Computed properties of Hf4Zr2TaWC8 (Pm)

Hf4Zr2TaWC8 was derived from Hf2ZrTaC4 (R3m; itself made from TaC by substitution) by replacing 50% of the Ta by W in an ordered pattern.

The geometry is from PBEsol (GPAW, 550 eV cutoff) under symmetry constraints. Values from the machine-learned potential PET-OMat-S follow a separate relaxation.

Computing times, on virtual CPUs of a shared server
Method | k-points | One run
PBEsol (GPAW) | 11×6×3 | 3.2 min on 8 CPUs
rSCAN (VASP) | 11×6×3 | not given
PET-OMat-S | n/a | under 1 s on 1 CPU
One run is the wall time to compute the 16-atom cell from scratch, at fixed geometry with those k-points, plus any analysis of its bands, orbitals and charges, which differs between methods.

The density of states is a broadened average over interpolated bands, and can be 20% or more from the value at the Fermi level itself. The formation energy's elemental references include diamond-cubic C.

The crystal is monoclinic, Pm (No. 6), with a = 5.590 Å, b = 3.227 Å, c = 10.715 Å, β = 100.0°. Its sites are C 1b (0.876, 1/2, 0.1287), 1a (0.376, 0, 0.1286), 1a (0.125, 0, 0.3836), 1b (0.630, 1/2, 0.3828), 1a (0.874, 0, 0.6138), 1b (0.369, 1/2, 0.6146), 1b (0.124, 1/2, 0.8740), 1a (0.625, 0, 0.8739); Zr 1a (0.248, 0, 0.7457), 1b (0.748, 1/2, 0.7447); Hf 1a (0.000, 0, 0.0007), 1b (0.500, 1/2, 0.0008), 1a (0.752, 0, 0.2542), 1b (0.251, 1/2, 0.2547); W 1b (0.000, 1/2, 0.5000); Ta 1a (0.500, 0, 0.4992).

Method | Formation energy (eV/atom) | Volume per atom (Å³) | Bulk modulus (GPa) | Density of states within 0.4 eV of E_F (states/eV per atom)
PBEsol | −0.834 | 11.90 | n/a | 0.24
PET-OMat-S | −0.829 | 12.15 | 252 | n/a

It has no band gap in PBEsol.

At 0 K, PET-OMat-S finds no imaginary vibration in a supercell of 32 atoms.